Computed properties of ZrNiSi2 (Cmcm)

The starting structure is a calculated one from the Alexandria database (agm002240439).

Method
Our DFT code relaxed the cell in r2SCAN, with our DFT code's soft PAW datasets, plane waves to 500 eV, Gaussian smearing of 0.1 eV. That geometry also served for RPA@r2SCAN (VASP). A copy was also relaxed with PBEsol (our DFT code).

Computing times, on virtual CPUs of a shared AMD EPYC server
Method | k-points | One run
r2SCAN (our DFT code) | 10×10×10 | 2.3 min on 1 CPU
PBEsol (our DFT code) | 10×10×10 | 71 s on 1 CPU
r2SCAN+rVV10 (our DFT code) | 10×10×10 | 60 s on 1 CPU
MS-B86bl (VASP) | 10×10×10 | not given
HSE06 (our DFT code) | 8×8×8 | 50 s on 8 CPUs
RPA@r2SCAN (VASP) | n/a | not given
PBEsol+DMFT (w2dynamics) | 10×10×10 | not given
One run is the wall time to compute the 8-atom cell from scratch, at fixed geometry with those k-points, plus any analysis of its bands, orbitals and charges, which differs between methods. The RPA's time for a cell covers about twenty starts of its program, on the primitive cell and several k-meshes, which count as one run. DMFT's k-points and times are for primitive cells, which can have fewer atoms, and one run covers its bands and all the iterations of its loop.

The properties listed below are for a state with no moment on Ni. The RPA's numerical error is about 5 meV per atom in a crystal with a clear gap and 15 in one without, or at times three times that, so it doesn't resolve smaller differences. Its formation energies count from magnetic elements whose own energies can be 0.1 to 0.2 eV per atom off. The density of states is a broadened average over interpolated bands, and can be 20% or more from the value at the Fermi level itself.

Properties
Formation energy (eV/atom): r2SCAN gives −0.775, PBEsol gives −0.838, RPA@r2SCAN gives −0.678
Volume per atom (Å³): r2SCAN gives 14.53, PBEsol gives 14.35
Bulk modulus (GPa): r2SCAN gives 169, PBEsol gives 171
Density of states at E_F (states/eV per atom): r2SCAN gives 0.20, PBEsol gives 0.21

It has no band gap in r2SCAN. It has none in HSE06 either. Dynamical mean-field theory (PBEsol+DMFT in w2dynamics; U = 8.5 eV and J = 0.93 eV on Ni d) describes the paramagnet at 600 K. Such results depend on U and J. The paramagnet is a Fermi liquid. It has a mass enhancement of 1.0 and no large unscreened d moment.

Stability
At 0 K, PBEsol finds no imaginary vibration at the zone centre.

Structure
The crystal is orthorhombic (Cmcm). Its primitive cell in JSON:
{"lattice_angstrom": [[3.6977, 0.0, 0.0], [0.0, 0.0, 3.819], [1.8488, -8.2297, 0.0]], "species": ["Si", "Si", "Si", "Si", "Ni", "Ni", "Zr", "Zr"], "fractional": [[0.4605, 0.75, 0.079], [0.5395, 0.25, 0.921], [0.7485, 0.75, 0.503], [0.2515, 0.25, 0.497], [0.3283, 0.75, 0.3434], [0.6717, 0.25, 0.6566], [0.0955, 0.75, 0.809], [0.9045, 0.25, 0.191]]}